Relaxed structures: PdNi3

In PdNi3, every Pd atom was replaced by Sn or Pt. Each began in the structure of PdNi3, and the atoms and the lattice relaxed within its symmetry.

PtNi3 (Cmmm), spin-polarized, relaxed in PBE (GPAW):
{"group": "Cmmm", "cell": {"a": 5.162, "b": 7.197, "c": 2.646}, "sites": [["Ni", "2a", 0, 0, 0], ["Ni", "4f", 0.25, 0.25, 0.5], ["Pt", "2b", 0, 0.5, 0]]}
